Orthorhombic AuCuO from first principles

AuCuO was derived from AgCuS (Pmc21) by replacing Ag by Au, then replacing S by O.

Method
We optimised the atoms and lattice with plane-wave r2SCAN in VASP, keeping the symmetry. We then ran the hybrid HSE06 (VASP) on the result. For comparison we relaxed it with PBEsol (VASP) and the machine-learned potential MACE-MPA-0.

Computing times, on virtual CPUs of a shared AMD EPYC server
Method | k-points | One run
r2SCAN (VASP) | 10×10×4 | not given
r2SCAN (GPAW) | 10×10×4 | 8.7 min on 8 CPUs
PBEsol (VASP) | 10×10×4 | not given
HSE06 (VASP) | 6×6×3 | not given
MACE-MPA-0 | n/a | under 1 s on 1 CPU
One run is the wall time to compute the 6-atom cell from scratch, at fixed geometry with those k-points, plus any analysis of its bands, orbitals and charges, which differs between methods.

An atom moved by 1.5 Å as the cell relaxed, so its bonds may not be those that it was built with. The cell's proportions changed by 27% as it relaxed.

Structure
data_AuCuO
_symmetry_space_group_name_H-M 'Cmcm'
_symmetry_Int_Tables_number 63
_cell_length_a 3.729
_cell_length_b 7.386
_cell_length_c 6.701
_cell_angle_alpha 90
_cell_angle_beta 90
_cell_angle_gamma 90
loop_
_atom_site_label
_atom_site_fract_x
_atom_site_fract_y
_atom_site_fract_z
O1 0 0.1641 0.25
Cu1 0 0.7018 0.25
Au1 0 0 0

Properties
Band gap (eV): r2SCAN gives 0.23, HSE06 gives 1.24, PBEsol gives 0.02
Formation energy (eV/atom): r2SCAN gives −0.187, PBEsol gives −0.089, MACE-MPA-0 gives −0.213
Volume per atom (Å³): r2SCAN gives 15.38, PBEsol gives 15.00, MACE-MPA-0 gives 15.99
Highest TO phonon at Γ (cm⁻¹): PBEsol gives 636, MACE-MPA-0 gives 525

SOGGA11 in the program VASP disagrees on the formation energy, giving 0.121 eV/atom.

Stability
At 0 K, PBEsol finds no imaginary vibration at the zone centre, though MACE-MPA-0 finds it unstable against strain.